Relaxed structures: Rh

One point defect at a time was put into pure Rh: Rh vacancy; H interstitial. The perfect cell has 36 atoms. Its lattice was held, and the atoms relaxed.

A neutral H interstitial in Rh (P63/mmc), 36-atom cell, relaxed in PBE (Quantum ESPRESSO):
{"group": "P-3m1", "cell": {"a": 8.177, "c": 8.774}, "sites": [["H", "1b", 0, 0, 0.5], ["Rh", "6i", 0.1106, 0.5553, 0.1253], ["Rh", "6i", 0.1111, 0.5556, 0.625], ["Rh", "6i", 0.1113, 0.2226, 0.1244], ["Rh", "6i", 0.1133, 0.2267, 0.6276], ["Rh", "6i", 0.2225, 0.4451, 0.876], ["Rh", "6i", 0.2228, 0.4456, 0.3745]]}
